Monoclinic W2MoS4Te2 from first principles

The starting structure is that of WS2 (R3m), with 1/3 of the S replaced by Te and 1/3 of the W replaced by Mo in one ordered arrangement.

We optimised the atoms and lattice with plane-wave HSE06+D3 in VASP, keeping the symmetry. For comparison we relaxed it with r2SCAN+D3(BJ) (VASP) and the machine-learned potential PET-OMat-S+D3(BJ).

Computing times, on virtual CPUs of a shared Intel Xeon server
Method | k-points | One run
HSE06+D3 (VASP) | 4×2×4 | 9.8 min on 16 CPUs
r2SCAN+D3(BJ) (VASP) | 8×4×8 | 3.1 min on 4 CPUs
r2SCAN+rVV10 (VASP) | 8×4×8 | 5.4 min on 2 CPUs
HSE12s (VASP) | 4×2×4 | 5.9 min on 16 CPUs
PET-OMat-S+D3(BJ) | n/a | under 1 s on 1 CPU
One run is the wall time to compute the 9-atom cell from scratch, at fixed geometry with those k-points, plus any analysis of its bands, orbitals and charges, which differs between methods. Semilocal runs correct the energies, forces and stresses of HSE06+D3 (VASP) for a coarse k-mesh, and a single run's time leaves them out.

Spin-orbit coupling is left out of the properties listed below, though the crystal holds Te and W. The formation energy's elemental references include the S8 molecule. HSE06+D3 (VASP): In tests on layered crystals, this functional mostly had a layer's own lattice within 1%, but put the layers 2 to 3% too far apart. The HSE06+D3 k-mesh is coarse, which can put its gap about 0.1 eV off.

data_W2MoS4Te2
_symmetry_space_group_name_H-M 'Cm'
_symmetry_Int_Tables_number 8
_cell_length_a 16.825
_cell_length_b 3.256
_cell_length_c 6.853
_cell_angle_alpha 90
_cell_angle_beta 105.36
_cell_angle_gamma 90
loop_
_atom_site_label
_atom_site_fract_x
_atom_site_fract_y
_atom_site_fract_z
S1 0.7524 0 0.7675
S2 0.1344 0 0.2145
S3 0.0858 0 0.7511
S4 0.4183 0 0.7643
Mo1 0.3319 0 0.9944
Te1 0.804 0 0.2813
Te2 0.4781 0 0.2763
W1 0.663 0 0.9851
W2 0.001 0 0.9837

Property | HSE06+D3 | r2SCAN+D3(BJ) | PET-OMat-S+D3(BJ)
Band gap (eV) | 1.32 | 0.87 | n/a
Formation energy (eV/atom) | n/a | −0.693 | −0.676
Volume per atom (Å³) | 20.11 | 20.38 | 19.75
Bulk modulus (GPa) | n/a | n/a | 54
Harmonic-mean electron mass (m_e) | n/a | 0.660 | n/a

In HSE06+D3 the gap is indirect; the valence edge is mainly W d and Mo d.

At 0 K, PET-OMat-S+D3(BJ) finds no imaginary vibration in a supercell of 72 atoms.